Relaxed structures: Se

In strained Se, one Se atom in 27 was replaced by P, Sb or Bi. All runs used one cell of 27 atoms, in which the atoms and the lattice normal to the strained plane relaxed.

Se (P3221), under +1.6% of biaxial strain in the (0001) plane, relaxed in PBEsol (VASP):
{"group": "P3_221", "cell": {"a": 4.123, "c": 5.07}, "sites": [["Se", "3a", 0, 0.7555, "1/3"]]}

P substituting for Se in Se (P3221), under +1.6% of biaxial strain in the (0001) plane, 1 in 27, relaxed in PBEsol (VASP):
27
Lattice="-6.2368 -3.5398 -5.063 6.1315 -3.54 -4.9381 0.0528 -7.1712 5.063" pbc="T T T"
P 0.522 -6.034 -8.327
Se 0.556 -7.815 -6.777
Se 1.014 -10.687 -4.973
Se -0.998 -7.097 -5.046
Se 0.841 -3.554 -4.988
Se 3.028 -7.076 -4.902
Se -3.553 -3.437 -4.717
Se -1.494 -9.995 -3.338
Se 2.509 -9.855 -3.264
Se -3.571 -6.371 -3.328
Se 0.468 -6.22 -3.314
Se 4.597 -6.238 -3.264
Se -1.795 -2.681 -3.315
Se 2.382 -2.667 -3.325
Se -1.271 -11.896 -1.937
Se -3.568 -8.148 -1.665
Se 2.527 -4.429 -1.666
Se 2.536 -11.565 -1.555
Se 0.508 -7.986 -1.641
Se 4.656 -8.016 -1.626
Se -1.594 -4.422 -1.645
Se 3.134 -7.152 0.054
Se -1.004 -7.113 0.05
Se 1.068 -3.586 0.075
Se 5.252 -10.526 0.249
Se 0.546 -6.265 1.723
Se 0.519 -7.973 3.456

Sb substituting for Se in Se (P3221), under +1.6% of biaxial strain in the (0001) plane, 1 in 27, spin-polarized, relaxed in PBEsol (VASP):
27
Lattice="-6.2268 -3.5456 -5.1249 6.1414 -3.5457 -5.0243 0.0428 -7.1654 5.1249" pbc="T T T"
Sb 0.551 -6.021 -8.452
Se 0.48 -8.024 -6.686
Se -1.032 -7.068 -5.05
Se 1.027 -10.69 -5.048
Se 3.052 -7.105 -4.983
Se 0.928 -3.552 -5.043
Se -3.357 -3.469 -4.875
Se -1.546 -9.92 -3.411
Se -3.647 -6.273 -3.372
Se 2.518 -2.692 -3.383
Se 2.529 -9.836 -3.327
Se 0.469 -6.237 -3.335
Se 4.61 -6.231 -3.327
Se -1.691 -2.696 -3.344
Se -1.383 -11.749 -1.88
Se -3.597 -8.079 -1.712
Se 0.493 -8.001 -1.665
Se 4.632 -8.017 -1.672
Se -1.594 -4.437 -1.655
Se 2.566 -4.411 -1.669
Se 2.54 -11.564 -1.606
Se 5.122 -10.705 0.032
Se 3.124 -7.161 0.025
Se -1.005 -7.136 0.035
Se 1.067 -3.546 0.039
Se 0.534 -6.274 1.705
Se 0.564 -7.99 3.42

Bi substituting for Se in Se (P3221), under +1.6% of biaxial strain in the (0001) plane, 1 in 27, spin-polarized, relaxed in PBEsol (VASP):
27
Lattice="-6.2314 -3.543 -5.1574 6.1368 -3.5431 -5.0461 0.0474 -7.168 5.1574" pbc="T T T"
Bi 0.529 -6.043 -8.497
Se 0.432 -8.088 -6.661
Se 1.058 -10.692 -5.07
Se -1.054 -7.059 -5.054
Se 0.932 -3.533 -5.057
Se 3.051 -7.117 -5.005
Se -3.285 -3.469 -4.92
Se -1.559 -9.892 -3.44
Se -3.669 -6.245 -3.387
Se -1.666 -2.69 -3.35
Se 2.547 -2.693 -3.403
Se 2.537 -9.815 -3.339
Se 0.462 -6.245 -3.345
Se 4.603 -6.236 -3.339
Se -1.425 -11.683 -1.87
Se -3.589 -8.064 -1.733
Se 0.488 -8.001 -1.671
Se 4.616 -8.021 -1.673
Se -1.589 -4.44 -1.658
Se 2.575 -4.398 -1.672
Se 2.516 -11.534 -1.609
Se 5.085 -10.774 -0.017
Se 3.118 -7.157 0.025
Se -1.005 -7.139 0.038
Se 1.072 -3.531 0.039
Se 0.529 -6.283 1.712
Se 0.583 -8.004 3.422
